Computed properties of K2O6BrCl (Cm)

K2O6BrCl was derived from Cs2O6BrCl (Cm; itself made from CsO3Br by substitution) by replacing Cs by K.

Structure relaxed by PBEsol in the program VASP. Also run on that structure: the hybrid PBE0@PBE (GPAW) and r2SCAN (VASP). Relaxed separately: the machine-learned potential SevenNet-l3i5.

Computing times, on virtual CPUs of a shared server
Method | k-points | One run
PBEsol (VASP) | 6×6×3 | not given
r2SCAN (VASP) | 6×6×3 | not given
PBE0@PBE (GPAW) | 3×3×2 | 2.1 min on 2 CPUs
SevenNet-l3i5 | n/a | 1.6 s on 1 CPU
One run is the wall time to compute the 10-atom cell from scratch, at fixed geometry with those k-points, plus any analysis of its bands, orbitals and charges, which differs between methods.

The PBE0@PBE k-mesh misses a band edge, which was reached by a step of 0.81 eV along the PBEsol bands. The formation energy's elemental references include the Br2 molecule.

Band gap (eV): PBEsol gives 3.78, PBE0@PBE gives 6.12, r2SCAN gives 4.21
Formation energy (eV/atom): PBEsol gives −0.803, SevenNet-l3i5 gives −0.701
Volume per atom (Å³): PBEsol gives 16.44, SevenNet-l3i5 gives 18.13
Bulk modulus (GPa): SevenNet-l3i5 gives 16
Harmonic-mean hole mass (m_e): PBEsol gives 1.70

In PBEsol the gap is direct; the valence edge is mainly O p; the conduction edge is mainly O p and Br p.

At 0 K, SevenNet-l3i5 finds a vibration that is very soft or unstable.

The crystal is monoclinic (Cm). Its primitive cell in extended XYZ format, in Å:
10
Lattice="3.2484 -2.918 -0.1855 3.2484 2.918 -0.1855 -0.8045 0 8.7193" pbc="T T T"
O 1.522 -1.203 6.305
O 2.714 0 8.018
O 1.522 1.203 6.305
O 1.876 -1.326 1.844
O 3.161 0 3.747
O 1.876 1.326 1.844
Cl 2.388 0 6.546
Br 2.884 0 2.092
K 6.353 0 -0.314
K 5.949 0 4.134

Br has 3 O at 1.68 Å; Cl has 3 O at 1.50 to 1.51 Å.